Relaxed structures: TaNb2N3

One point defect at a time was put into TaNb2N3: N vacancy (next to 6 Nb); Ta-on-Nb antisite; Ta vacancy. The perfect cell has 24 atoms. Its lattice was held, and the atoms relaxed.

A neutral Ta-on-Nb antisite in TaNb2N3 (P-6m2), 24-atom cell, relaxed in PBEsol (VASP):
{"group": "P3m1", "cell": {"a": 5.862, "c": 8.587}, "sites": [["N", "1b", "1/3", "2/3", 0.0002], ["N", "1b", "1/3", "2/3", 0.334], ["N", "1b", "1/3", "2/3", 0.6659], ["N", "3d", 0.3315, 0.1657, 0.9997], ["N", "3d", 0.3316, 0.1658, 0.6664], ["N", "3d", 0.3335, 0.1667, 0.3339], ["Nb", "1a", 0, 0, 0.1668], ["Nb", "3d", 0, 0.5, 0.1663], ["Nb", "3d", 0.0008, 0.5004, 0.8336], ["Ta", "1a", 0, 0, 0.4995], ["Ta", "1a", 0, 0, 0.8336], ["Ta", "3d", 0.5, 0, 0.5001]]}

A neutral Ta vacancy in TaNb2N3 (P-6m2), 24-atom cell, relaxed in PBEsol (VASP):
{"group": "P-6m2", "cell": {"a": 5.862, "c": 8.587}, "sites": [["N", "1c", "1/3", "2/3", 0], ["N", "2h", "1/3", "2/3", 0.3394], ["N", "3j", 0.3297, 0.1649, 0], ["N", "6n", 0.351, 0.1755, 0.3311], ["Nb", "2g", 0, 0, 0.1792], ["Nb", "6n", 0.5015, 0.0029, 0.1665], ["Ta", "3k", 0.5061, 0.0121, 0.5]]}
